Relaxed structures: TiNiAl4

One point defect at a time was put into TiNiAl4: Al-on-Ni antisite; C interstitial. The perfect cell has 36 atoms. Its lattice was held, and the atoms relaxed.

A neutral Al-on-Ni antisite in TiNiAl4 (Amm2), 36-atom cell, relaxed in PBEsol (VASP):
{"group": "Imm2", "cell": {"a": 7.641, "b": 11.768, "c": 11.506}, "sites": [["Al", "2a", 0, 0, 0.4893], ["Al", "2a", 0, 0, 0.8258], ["Al", "2b", 0, 0.5, 0.984], ["Al", "4c", 0.2375, 0.5, 0.1666], ["Al", "4c", 0.2457, 0, 0.3297], ["Al", "4c", 0.2466, 0.5, 0.4968], ["Al", "4d", 0, 0.1659, 0.9941], ["Al", "4d", 0, 0.3353, 0.4964], ["Al", "8e", 0.2403, 0.3347, 0.3295], ["Al", "8e", 0.2494, 0.1678, 0.4911], ["Al", "8e", 0.2499, 0.1672, 0.1803], ["Ni", "2b", 0, 0.5, 0.346], ["Ni", "4d", 0, 0.17, 0.3532], ["Ni", "4d", 0, 0.33, 0.8538], ["Ti", "2a", 0, 0, 0.1633], ["Ti", "2b", 0, 0.5, 0.6691], ["Ti", "4d", 0, 0.1641, 0.662], ["Ti", "4d", 0, 0.3313, 0.1568]]}

A neutral C interstitial in TiNiAl4 (Amm2), 36-atom cell, relaxed in PBEsol (VASP):
{"group": "Imm2", "cell": {"a": 7.641, "b": 11.768, "c": 11.506}, "sites": [["Al", "2a", 0, 0, 0.4834], ["Al", "2b", 0, 0.5, 0.9881], ["Al", "4c", 0.2344, 0, 0.674], ["Al", "4c", 0.2433, 0.5, 0.8253], ["Al", "4c", 0.2489, 0, 0.9847], ["Al", "4d", 0, 0.1653, 0.9889], ["Al", "4d", 0, 0.334, 0.4798], ["Al", "8e", 0.2389, 0.1713, 0.8244], ["Al", "8e", 0.2458, 0.3363, 0.6706], ["Al", "8e", 0.2493, 0.3323, 0.9868], ["C", "2b", 0, 0.5, 0.1695], ["Ni", "2a", 0, 0, 0.8433], ["Ni", "2b", 0, 0.5, 0.3451], ["Ni", "4d", 0, 0.1635, 0.3483], ["Ni", "4d", 0, 0.3332, 0.8465], ["Ti", "2a", 0, 0, 0.1595], ["Ti", "2b", 0, 0.5, 0.6524], ["Ti", "4d", 0, 0.17, 0.6516], ["Ti", "4d", 0, 0.328, 0.1617]]}
